Tetragonal Ta3Nb2C5 from first principles

The starting structure is that of TaC (Fm-3m), with 2/5 of the Ta replaced by Nb in one ordered arrangement.

How was it computed?
Structure relaxed by PBE in the program VASP. Relaxed separately: the machine-learned potential MACE-MPA-0.

Computing times, on virtual CPUs of a shared server
Method | k-points | One run
PBE (VASP) | 9×9×9 | 96 s on 2 CPUs
r2SCAN (VASP) | 9×9×9 | 2.4 min on 4 CPUs
MACE-MPA-0 | n/a | under 1 s on 1 CPU
One run is the wall time to compute the 10-atom cell from scratch, at fixed geometry with those k-points, plus any analysis of its bands, orbitals and charges, which differs between methods.

The density of states is a broadened average over interpolated bands, and can be 20% or more from the value at the Fermi level itself. The orbitals' densities at the program's own Fermi level add up to more than the PBE density of states. Two such values in three are over 10% too low, and some by half. The formation energy's elemental references include diamond-cubic C. The k-mesh alone can make changes of about 3% in the density of states, so its trend here is hardly resolved.

Where are the atoms?
data_Ta3Nb2C5
_symmetry_space_group_name_H-M 'I4/mmm'
_symmetry_Int_Tables_number 139
_cell_length_a 3.17
_cell_length_b 3.17
_cell_length_c 22.387
_cell_angle_alpha 90
_cell_angle_beta 90
_cell_angle_gamma 90
loop_
_atom_site_label
_atom_site_fract_x
_atom_site_fract_y
_atom_site_fract_z
C1 0 0 0.4001
C2 0 0 0
C3 0 0 0.2004
Nb1 0 0 0.1
Ta1 0 0 0.3008
Ta2 0 0 0.5

What does the calculation predict?
Method | Formation energy (eV/atom) | Bulk modulus (GPa) | Density of states within 0.4 eV of E_F (states/eV per atom)
PBE | −0.633 | n/a | 0.34
MACE-MPA-0 | −0.602 | 366 | n/a

What is known of its stability?
At 0 K, PBE finds no imaginary vibration at the zone centre.